Computed properties of Zn2Pb2GeO8 (C2/m)

This crystal was built from Zn2Sn2GeO8 (C2/m; itself made from Ga4GeO8 by substitution) by replacing Sn by Pb.

Method
The geometry is from r2SCAN (VASP, 520 eV cutoff) under symmetry constraints. Single-point runs followed with the hybrid HSE06 (VASP). Values from PBEsol (VASP) follow a separate relaxation.

Computing times, on virtual CPUs of a shared Intel Xeon server
Method | k-points | One run
r2SCAN (VASP) | 8×8×8 | 8.5 min on 16 CPUs
PBEsol (VASP) | 8×8×8 | 5.1 min on 8 CPUs
mBJ (VASP) | 8×8×8 | 7.4 min on 12 CPUs
HSE06 (VASP) | 5×5×5 | 90 min on 16 CPUs
One run is the wall time to compute the 13-atom cell from scratch, at fixed geometry with those k-points, plus any analysis of its bands, orbitals and charges, which differs between methods.

Spin-orbit coupling is left out of the properties listed below, though the crystal holds Pb.

Structure
The crystal is monoclinic (C2/m). Its primitive cell in POSCAR format:
Zn2Pb2GeO8
1.0
0 -3.2434 0
-5.5915 1.6217 -0.1403
-0.5352 1.6217 -9.4077
O Zn Ge Pb
8 2 1 2
Direct
0.8689 0.4508 0.287
0.1311 0.5492 0.713
0.3933 0.7751 0.0116
0.6067 0.2249 0.9884
0.6365 0.823 0.45
0.9175 0.0321 0.8028
0.0825 0.9679 0.1972
0.3635 0.177 0.55
0.8095 0.1897 0.4293
0.1905 0.8104 0.5707
0 0 0
0.4663 0.693 0.2397
0.5337 0.307 0.7603

Properties
Property | Method and value
Band gap (eV) | r2SCAN gives 0.78, HSE06 gives 1.78, PBEsol gives 0.35
Formation energy (eV/atom) | r2SCAN gives −1.265, PBEsol gives −1.181
Volume per atom (Å³) | r2SCAN gives 13.11, PBEsol gives 13.28
Harmonic-mean electron mass (m_e) | r2SCAN gives 0.198, PBEsol gives 0.172

In r2SCAN the gap is indirect; the valence edge is mainly O p; the conduction edge is mainly Pb s, O p and O s. mBJ in the program VASP disagrees on the harmonic-mean electron mass, giving 0.342 m_e.

Stability
At 0 K, the machine-learned potential MACE-MPA-0+D3(BJ) finds it unstable, with imaginary vibration in a supercell of 26 atoms (down to 26i cm⁻¹).